Nb6FeBi2 (P-62m)

Nb6FeBi2 was modelled from Zr6FeBi2 (P-62m) by replacing Zr by Nb.

Method
r2SCAN: meta-GGA DFT (our DFT code), gave the structure
HSE06: hybrid DFT (our DFT code), relaxed for itself
PBEsol: plane-wave DFT (our DFT code), relaxed for itself

Computing times, on virtual CPUs of a shared AMD EPYC server
Method | k-points | One run
r2SCAN (our DFT code) | 5×5×9 | 59 s on 1 CPU
r2SCAN (VASP) | 5×5×9 | not given
PBEsol (our DFT code) | 5×5×9 | 36 s on 1 CPU
r2SCAN+rVV10 (VASP) | 5×5×9 | not given
r2SCAN-L (VASP) | 5×5×9 | not given
HSE06 (our DFT code) | 5×5×9 | 2.6 min on 6 CPUs
One run is the wall time to compute the 9-atom cell from scratch, at fixed geometry with those k-points, plus any analysis of its bands, orbitals and charges, which differs between methods.

The properties listed below are for a state with no moment on Fe. HSE06 tends to make a metal's bands too wide and its moments too large, so a GGA is often nearer to measurement. The density of states is a broadened average over interpolated bands, and can be 20% or more from the value at the Fermi level itself.

Structure
The crystal is hexagonal (P-62m). Its primitive cell in JSON:
{"lattice_angstrom": [[7.524, 0.0, 0.0], [-3.762, 6.516, 0.0], [0.0, 0.0, 3.4738]], "species": ["Fe", "Nb", "Nb", "Nb", "Nb", "Nb", "Nb", "Bi", "Bi"], "fractional": [[0.0, 0.0, 0.0], [0.0, 0.6212, 0.0], [0.6212, 0.0, 0.0], [0.3788, 0.3788, 0.0], [0.0, 0.2363, 0.5], [0.2363, 0.0, 0.5], [0.7637, 0.7637, 0.5], [0.6667, 0.3333, 0.5], [0.3333, 0.6667, 0.5]]}

Properties
Property | Method and value
Formation energy (eV/atom) | r2SCAN gives 0.143, HSE06 gives 0.201, PBEsol gives 0.080
Volume per atom (Å³) | r2SCAN gives 18.92, HSE06 gives 18.59, PBEsol gives 18.48
Density of states at E_F (states/eV per atom) | r2SCAN gives 0.73, HSE06 gives 0.55, PBEsol gives 0.78
Highest phonon at Γ (cm⁻¹) | HSE06 gives 243, PBEsol gives 249

It has no band gap in r2SCAN, and the states at the Fermi level are mainly Nb d. It has none in HSE06 either.

Stability
At 0 K, PBEsol finds a vibration that is very soft or unstable. In r2SCAN it is unstable against its elements.